Relaxed structures: Cs4PBr

Films of Cs4PBr with (11-20) faces were cut to different thicknesses. Each has the bulk's composition, and bare surfaces. Indices refer to the conventional cell of the ordered crystal (R-3m). The in-plane lattice was held at the bulk's, and all atoms relaxed.

The (11-20) surface of Cs4PBr (R-3m), 6.2 Å film, relaxed in PBE:
12
Lattice="10.316 -0.0002 0 -3.7745 10.1278 0 0 0 16.1201" pbc="T T F"
Cs 4.706 3.304 6.174
Cs 1.836 6.823 6.174
Cs 8.213 1.114 6.664
Br -1.887 5.064 6.749
Cs -1.671 9.013 6.664
P 5.158 0 7.331
P 3.271 5.064 8.789
Br 0 0 9.371
Cs 0.216 3.949 9.456
Cs 6.326 6.178 9.456
Cs 3.723 1.759 9.946
Cs 2.818 8.368 9.946

The (11-20) surface of Cs4PBr (R-3m), 9.4 Å film, relaxed in PBE:
18
Lattice="10.316 -0.0002 0 -3.7745 10.1278 0 0 0 19.2402" pbc="T T F"
Cs 8.117 0.938 5.837
Cs -1.576 9.19 5.837
P 5.158 0 6.732
Cs 4.914 3.561 6.756
Br -1.887 5.064 6.771
Cs 1.627 6.567 6.756
Br 0 0 9.62
Cs 3.467 1.151 9.62
Cs 0.025 3.679 9.62
P 3.271 5.064 9.62
Cs 6.517 6.449 9.62
Cs 3.075 8.977 9.62
P 5.158 0 12.508
Cs 4.914 3.561 12.484
Br -1.887 5.064 12.469
Cs 1.627 6.567 12.484
Cs 8.117 0.938 13.403
Cs -1.576 9.19 13.403

The (11-20) surface of Cs4PBr (R-3m), 12.5 Å film, relaxed in PBE:
24
Lattice="10.316 -0.0002 0 -3.7745 10.1278 0 0 0 22.3602" pbc="T T F"
Cs 8.192 1.048 6.293
Cs -1.65 9.08 6.293
Cs 4.75 3.46 6.506
Cs 1.791 6.668 6.506
Br -1.887 5.064 6.729
P 5.158 0 6.959
P 3.271 5.064 9.357
Br 0 0 9.5
Cs 0.109 3.827 9.519
Cs 6.433 6.301 9.519
Cs 3.6 1.311 9.81
Cs 2.942 8.816 9.81
Cs 4.829 3.752 12.55
Cs 1.713 6.375 12.55
Cs 8.32 1.237 12.841
Cs -1.778 8.891 12.841
Br -1.887 5.064 12.861
P 5.158 0 13.003
P 3.271 5.064 15.401
Br 0 0 15.631
Cs 3.679 1.604 15.854
Cs 2.863 8.524 15.854
Cs 0.237 4.016 16.067
Cs 6.304 6.112 16.067

The (11-20) surface of Cs4PBr (R-3m), 15.6 Å film, relaxed in PBE:
30
Lattice="10.316 -0.0002 0 -3.7745 10.1278 0 0 0 25.4803" pbc="T T F"
Cs 8.194 1.035 6.23
Cs -1.653 9.092 6.23
Cs 4.773 3.484 6.546
Cs 1.768 6.643 6.546
Br -1.887 5.064 6.739
P 5.158 0 6.856
P 3.271 5.064 9.491
Br 0 0 9.565
Cs 0.101 3.837 9.56
Cs 6.44 6.291 9.56
Cs 3.621 1.339 9.74
Cs 2.92 8.789 9.74
P 5.158 0 12.74
Cs 8.301 1.209 12.74
Cs 4.734 3.709 12.74
Br -1.887 5.064 12.74
Cs 1.808 6.418 12.74
Cs -1.76 8.918 12.74
Cs 3.621 1.339 15.741
Cs 2.92 8.789 15.741
Br 0 0 15.915
Cs 0.101 3.837 15.92
Cs 6.44 6.291 15.92
P 3.271 5.064 15.989
P 5.158 0 18.624
Br -1.887 5.064 18.741
Cs 4.773 3.484 18.934
Cs 1.768 6.643 18.934
Cs 8.194 1.035 19.25
Cs -1.653 9.092 19.25
